Relaxed structures: Co5Ga

In Co5Ga, a fraction x of the Co atoms was replaced by Fe. Every composition used one cell of 6 atoms with 5 of these sites, and the atoms and the lattice relaxed.

Co5Ga (C2/m), spin-polarized, relaxed in PBEsol:
{"group": "C2/m", "cell": {"a": 7.787, "b": 3.502, "c": 4.98, "beta": 107.68}, "sites": [["Co", "2a", 0, 0, 0], ["Co", "4i", 0.1643, 0.5, 0.327], ["Co", "4i", 0.173, 0.5, 0.8432], ["Ga", "2c", 0, 0, 0.5]]}

Co5Ga (C2/m), spin-polarized, relaxed in HSE06:
{"group": "C2/m", "cell": {"a": 8.11, "b": 3.648, "c": 5.193, "beta": 108.9}, "sites": [["Co", "2a", 0, 0, 0], ["Co", "4i", 0.1626, 0.5, 0.3309], ["Co", "4i", 0.1672, 0.5, 0.8333], ["Ga", "2c", 0, 0, 0.5]]}

Fe2Co3Ga (C2/m), spin-polarized, relaxed in HSE06:
{"group": "C2/m", "cell": {"a": 8.622, "b": 4.094, "c": 5.015, "beta": 124.25}, "sites": [["Co", "2a", 0, 0, 0], ["Co", "4i", 0.1772, 0.5, 0.5015], ["Fe", "4i", 0.1526, 0.5, 0.9759], ["Ga", "2c", 0, 0, 0.5]]}

Fe3Co2Ga (C2/m), spin-polarized, relaxed in PBEsol:
{"group": "C2/m", "cell": {"a": 8.367, "b": 3.893, "c": 4.887, "beta": 122.43}, "sites": [["Co", "4i", 0.1698, 0.5, 0.8409], ["Fe", "2a", 0, 0, 0], ["Fe", "4i", 0.1609, 0.5, 0.3307], ["Ga", "2c", 0, 0, 0.5]]}

Fe3Co2Ga (C2/m), spin-polarized, relaxed in HSE06:
{"group": "C2/m", "cell": {"a": 8.713, "b": 4.081, "c": 5.088, "beta": 124.89}, "sites": [["Co", "4i", 0.1769, 0.5, 0.4959], ["Fe", "2a", 0, 0, 0], ["Fe", "4i", 0.1559, 0.5, 0.9727], ["Ga", "2c", 0, 0, 0.5]]}

Fe4CoGa (Cm), spin-polarized, relaxed in PBEsol:
{"group": "Cm", "cell": {"a": 8.472, "b": 3.954, "c": 4.92, "beta": 124.66}, "sites": [["Co", "2a", 0.1723, 0.5, 0.8457], ["Fe", "2a", 0.0004, 0, 0.0012], ["Fe", "2a", 0.16, 0.5, 0.3353], ["Fe", "2a", 0.3261, 0, 0.1507], ["Fe", "2a", 0.3399, 0, 0.6644], ["Ga", "2a", 0.0013, 0, 0.5028]]}

Fe4CoGa (Cm), spin-polarized, relaxed in HSE06:
{"group": "Cm", "cell": {"a": 8.765, "b": 4.106, "c": 5.11, "beta": 125.23}, "sites": [["Co", "2a", 0.1742, 0.5, 0.502], ["Fe", "2a", 0.16, 0.5, 0.9803], ["Fe", "2a", 0.3216, 0, 0.502], ["Fe", "2a", 0.3444, 0, 0.0277], ["Fe", "2a", 0.4975, 0.5, 0.9918], ["Ga", "2a", 0.0023, 0, 0.4962]]}

Fe5Ga (C2/m), spin-polarized, relaxed in PBEsol:
{"group": "C2/m", "cell": {"a": 8.447, "b": 4.003, "c": 4.921, "beta": 125.18}, "sites": [["Fe", "2a", 0, 0, 0], ["Fe", "4i", 0.1602, 0.5, 0.9842], ["Fe", "4i", 0.1725, 0.5, 0.4972], ["Ga", "2c", 0, 0, 0.5]]}

Fe5Ga (C2/m), spin-polarized, relaxed in HSE06:
{"group": "C2/m", "cell": {"a": 8.763, "b": 4.171, "c": 5.092, "beta": 125.11}, "sites": [["Fe", "2a", 0, 0, 0], ["Fe", "4i", 0.162, 0.5, 0.9875], ["Fe", "4i", 0.1752, 0.5, 0.501], ["Ga", "2c", 0, 0, 0.5]]}
